Relaxed structures: GeSi3C3Sn

In GeSi3C3Sn, one Ge atom in 4 was replaced by Ga, In or Sb. All runs used one cell of 32 atoms, in which the atoms and the lattice relaxed.

Ga substituting for Ge in GeSi3C3Sn (P3m1), 1 in 4, relaxed in PBE:
{"group": "P3m1", "cell": {"a": 6.735, "c": 11.608}, "sites": [["C", "1a", 0, 0, 0.5218], ["C", "1b", "1/3", "2/3", 0.7335], ["C", "1c", "2/3", "1/3", 0.2551], ["C", "3d", 0, 0.5, 0.5227], ["C", "3d", 0.1673, 0.3347, 0.2564], ["C", "3d", 0.3341, 0.167, 0.7318], ["Ga", "1a", 0, 0, 0.0092], ["Ge", "3d", 0.5008, 0.0017, 0.0007], ["Si", "1a", 0, 0, 0.2107], ["Si", "1a", 0, 0, 0.6822], ["Si", "1b", "1/3", "2/3", 0.8983], ["Si", "3d", 0.0008, 0.5004, 0.2096], ["Si", "3d", 0.3269, 0.1634, 0.8955], ["Si", "3d", 0.5001, 0.0001, 0.6831], ["Sn", "1c", "2/3", "1/3", 0.4493], ["Sn", "3d", 0.167, 0.3341, 0.4494]]}

In substituting for Ge in GeSi3C3Sn (P3m1), 1 in 4, relaxed in PBE:
{"group": "P3m1", "cell": {"a": 6.676, "c": 11.902}, "sites": [["C", "1a", 0, 0, 0.5253], ["C", "1b", "1/3", "2/3", 0.7329], ["C", "1c", "2/3", "1/3", 0.2601], ["C", "3d", 0.0018, 0.5009, 0.5225], ["C", "3d", 0.1668, 0.3335, 0.2626], ["C", "3d", 0.3348, 0.1674, 0.726], ["Ge", "3d", 0.0119, 0.5059, 0.0109], ["In", "1a", 0, 0, 0.9937], ["Si", "1a", 0, 0, 0.2132], ["Si", "1a", 0, 0, 0.683], ["Si", "1b", "1/3", "2/3", 0.8958], ["Si", "3d", 0.0024, 0.5012, 0.2172], ["Si", "3d", 0.4096, 0.2048, 0.882], ["Si", "3d", 0.5001, 0.0002, 0.6788], ["Sn", "1c", "2/3", "1/3", 0.4511], ["Sn", "3d", 0.1658, 0.3316, 0.4509]]}

Sb substituting for Ge in GeSi3C3Sn (P3m1), 1 in 4, relaxed in PBE:
{"group": "P3", "cell": {"a": 6.612, "c": 12.276}, "sites": [["C", "1a", 0, 0, 0.2651], ["C", "1b", "1/3", "2/3", 0.5224], ["C", "1c", "2/3", "1/3", 0.7298], ["C", "3d", 0.166, 0.3346, 0.7178], ["C", "3d", 0.3352, 0.1673, 0.5224], ["C", "3d", 0.4992, 0.4976, 0.2688], ["Ge", "3d", 0.351, 0.0829, 0.0154], ["Sb", "1b", "1/3", "2/3", 0.0235], ["Si", "1b", "1/3", "2/3", 0.2298], ["Si", "1b", "1/3", "2/3", 0.6753], ["Si", "1c", "2/3", "1/3", 0.8915], ["Si", "3d", 0.0868, 0.8436, 0.8665], ["Si", "3d", 0.3338, 0.1649, 0.2211], ["Si", "3d", 0.3352, 0.166, 0.6744], ["Sn", "1a", 0, 0, 0.4515], ["Sn", "3d", 0.4997, 0.4994, 0.4511]]}
